Relaxed structures: Cs2TeCl4Br2

One point defect at a time was put into Cs2TeCl4Br2: Br-on-Cl antisite; Br vacancy; Cu interstitial. The perfect cell has 36 atoms. Its lattice was held, and the atoms relaxed.

Cs2TeCl4Br2 (I4/mmm), relaxed in r2SCAN+D4:
{"group": "I4/mmm", "cell": {"a": 7.591, "c": 10.5}, "sites": [["Br", "4e", 0, 0, 0.2586], ["Cl", "8h", 0.2382, 0.2382, 0], ["Cs", "4d", 0, 0.5, 0.25], ["Te", "2a", 0, 0, 0]]}

A neutral Br-on-Cl antisite in Cs2TeCl4Br2 (I4/mmm), 36-atom cell, relaxed in HSE06:
{"group": "Imm2", "cell": {"a": 10.996, "b": 21.575, "c": 10.996}, "sites": [["Br", "2a", 0, 0, 0.7561], ["Br", "4d", 0, 0.1252, 0.4983], ["Br", "4d", 0, 0.1254, 0.003], ["Br", "4d", 0, 0.3746, 0.9995], ["Br", "4d", 0, 0.3759, 0.5006], ["Cl", "2a", 0, 0, 0.2333], ["Cl", "2b", 0, 0.5, 0.2311], ["Cl", "2b", 0, 0.5, 0.7683], ["Cl", "4c", 0.2313, 0.5, 0.9991], ["Cl", "4c", 0.2313, 0, 0.0039], ["Cl", "4d", 0, 0.2497, 0.7312], ["Cl", "4d", 0, 0.2508, 0.2684], ["Cl", "8e", 0.2314, 0.2502, 0.4999], ["Cs", "8e", 0.2481, 0.3738, 0.2504], ["Cs", "8e", 0.2495, 0.3751, 0.7502], ["Te", "2a", 0, 0, 0.0024], ["Te", "2b", 0, 0.5, 0.9996], ["Te", "4d", 0, 0.2503, 0.4998]]}

A neutral Br-on-Cl antisite in Cs2TeCl4Br2 (I4/mmm), 36-atom cell, relaxed in PBEsol:
{"group": "Imm2", "cell": {"a": 10.676, "b": 20.885, "c": 10.676}, "sites": [["Br", "2a", 0, 0, 0.7492], ["Br", "4d", 0, 0.1212, 0.4986], ["Br", "4d", 0, 0.1295, 0.0021], ["Br", "4d", 0, 0.3705, 0.9996], ["Br", "4d", 0, 0.3799, 0.5006], ["Cl", "2a", 0, 0, 0.2409], ["Cl", "2b", 0, 0.5, 0.2385], ["Cl", "2b", 0, 0.5, 0.7612], ["Cl", "4c", 0.2385, 0.5, 0.9996], ["Cl", "4c", 0.2386, 0, 0.0028], ["Cl", "4d", 0, 0.2499, 0.7385], ["Cl", "4d", 0, 0.2506, 0.2612], ["Cl", "8e", 0.2387, 0.2503, 0.5], ["Cs", "8e", 0.248, 0.3737, 0.2504], ["Cs", "8e", 0.2498, 0.3752, 0.7502], ["Te", "2a", 0, 0, 0.002], ["Te", "2b", 0, 0.5, 0.9998], ["Te", "4d", 0, 0.2504, 0.4999]]}

A neutral Br-on-Cl antisite in Cs2TeCl4Br2 (I4/mmm), 36-atom cell, relaxed in r2SCAN:
{"group": "Imm2", "cell": {"a": 10.832, "b": 21.188, "c": 10.832}, "sites": [["Br", "2a", 0, 0, 0.7517], ["Br", "4d", 0, 0.1224, 0.4982], ["Br", "4d", 0, 0.1284, 0.0024], ["Br", "4d", 0, 0.3716, 0.9995], ["Br", "4d", 0, 0.3788, 0.5006], ["Cl", "2a", 0, 0, 0.2387], ["Cl", "2b", 0, 0.5, 0.2361], ["Cl", "2b", 0, 0.5, 0.7635], ["Cl", "4c", 0.2362, 0.5, 0.9993], ["Cl", "4c", 0.2363, 0, 0.0032], ["Cl", "4d", 0, 0.2498, 0.7362], ["Cl", "4d", 0, 0.2506, 0.2635], ["Cl", "8e", 0.2363, 0.2503, 0.5], ["Cs", "8e", 0.248, 0.3737, 0.2504], ["Cs", "8e", 0.2497, 0.3751, 0.7502], ["Te", "2a", 0, 0, 0.0023], ["Te", "2b", 0, 0.5, 0.9997], ["Te", "4d", 0, 0.2504, 0.4999]]}

A neutral Br-on-Cl antisite in Cs2TeCl4Br2 (I4/mmm), 36-atom cell, relaxed in r2SCAN+D4:
{"group": "Imm2", "cell": {"a": 10.735, "b": 21.001, "c": 10.735}, "sites": [["Br", "2a", 0, 0, 0.7501], ["Br", "4d", 0, 0.1215, 0.4981], ["Br", "4d", 0, 0.1293, 0.0023], ["Br", "4d", 0, 0.3707, 0.9995], ["Br", "4d", 0, 0.3798, 0.5006], ["Cl", "2a", 0, 0, 0.2409], ["Cl", "2b", 0, 0.5, 0.238], ["Cl", "2b", 0, 0.5, 0.7617], ["Cl", "4c", 0.2381, 0.5, 0.9993], ["Cl", "4c", 0.2382, 0, 0.0031], ["Cl", "4d", 0, 0.2498, 0.7381], ["Cl", "4d", 0, 0.2506, 0.2616], ["Cl", "8e", 0.2383, 0.2503, 0.5], ["Cs", "8e", 0.2479, 0.3738, 0.2504], ["Cs", "8e", 0.2497, 0.375, 0.7502], ["Te", "2a", 0, 0, 0.0025], ["Te", "2b", 0, 0.5, 0.9996], ["Te", "4d", 0, 0.2504, 0.4999]]}

A neutral Br vacancy in Cs2TeCl4Br2 (I4/mmm), 36-atom cell, spin-polarized, relaxed in HSE06:
{"group": "I4mm", "cell": {"a": 10.996, "c": 21.575}, "sites": [["Br", "2a", 0, 0, 0.1265], ["Br", "2a", 0, 0, 0.3766], ["Br", "2a", 0, 0, 0.6275], ["Br", "4b", 0, 0.5, 0.1266], ["Br", "4b", 0, 0.5, 0.3773], ["Cl", "8d", 0, 0.2314, 0.9894], ["Cl", "8d", 0, 0.2314, 0.5028], ["Cl", "8d", 0, 0.2682, 0.7543], ["Cl", "8d", 0, 0.2687, 0.2525], ["Cs", "8c", 0.2425, 0.2425, 0.1236], ["Cs", "8c", 0.2431, 0.2431, 0.3758], ["Te", "2a", 0, 0, 0.5036], ["Te", "2a", 0, 0, 0.9878], ["Te", "4b", 0, 0.5, 0.2528]]}

A neutral Br vacancy in Cs2TeCl4Br2 (I4/mmm), 36-atom cell, spin-polarized, relaxed in PBEsol:
{"group": "I4mm", "cell": {"a": 10.676, "c": 20.885}, "sites": [["Br", "2a", 0, 0, 0.132], ["Br", "2a", 0, 0, 0.3721], ["Br", "2a", 0, 0, 0.6311], ["Br", "4b", 0, 0.5, 0.1222], ["Br", "4b", 0, 0.5, 0.3809], ["Cl", "8d", 0, 0.2384, 0.9916], ["Cl", "8d", 0, 0.2386, 0.5017], ["Cl", "8d", 0, 0.2608, 0.7535], ["Cl", "8d", 0, 0.2614, 0.2517], ["Cs", "8c", 0.2439, 0.2439, 0.1239], ["Cs", "8c", 0.2443, 0.2443, 0.3754], ["Te", "2a", 0, 0, 0.5027], ["Te", "2a", 0, 0, 0.9899], ["Te", "4b", 0, 0.5, 0.2522]]}

A neutral Br vacancy in Cs2TeCl4Br2 (I4/mmm), 36-atom cell, spin-polarized, relaxed in r2SCAN:
{"group": "I4mm", "cell": {"a": 10.832, "c": 21.188}, "sites": [["Br", "2a", 0, 0, 0.1308], ["Br", "2a", 0, 0, 0.373], ["Br", "2a", 0, 0, 0.6297], ["Br", "4b", 0, 0.5, 0.1232], ["Br", "4b", 0, 0.5, 0.3797], ["Cl", "8d", 0, 0.2362, 0.992], ["Cl", "8d", 0, 0.2363, 0.5017], ["Cl", "8d", 0, 0.263, 0.7534], ["Cl", "8d", 0, 0.2639, 0.2519], ["Cs", "8c", 0.2439, 0.2439, 0.1238], ["Cs", "8c", 0.2447, 0.2447, 0.3757], ["Te", "2a", 0, 0, 0.5025], ["Te", "2a", 0, 0, 0.9893], ["Te", "4b", 0, 0.5, 0.2521]]}

A neutral Br vacancy in Cs2TeCl4Br2 (I4/mmm), 36-atom cell, spin-polarized, relaxed in r2SCAN+D4:
{"group": "I4mm", "cell": {"a": 10.735, "c": 21.001}, "sites": [["Br", "2a", 0, 0, 0.1317], ["Br", "2a", 0, 0, 0.3719], ["Br", "2a", 0, 0, 0.6306], ["Br", "4b", 0, 0.5, 0.1221], ["Br", "4b", 0, 0.5, 0.3805], ["Cl", "8d", 0, 0.238, 0.9927], ["Cl", "8d", 0, 0.2382, 0.5014], ["Cl", "8d", 0, 0.2609, 0.7534], ["Cl", "8d", 0, 0.262, 0.2517], ["Cs", "8c", 0.2445, 0.2445, 0.1239], ["Cs", "8c", 0.2456, 0.2456, 0.3755], ["Te", "2a", 0, 0, 0.5023], ["Te", "2a", 0, 0, 0.9895], ["Te", "4b", 0, 0.5, 0.252]]}
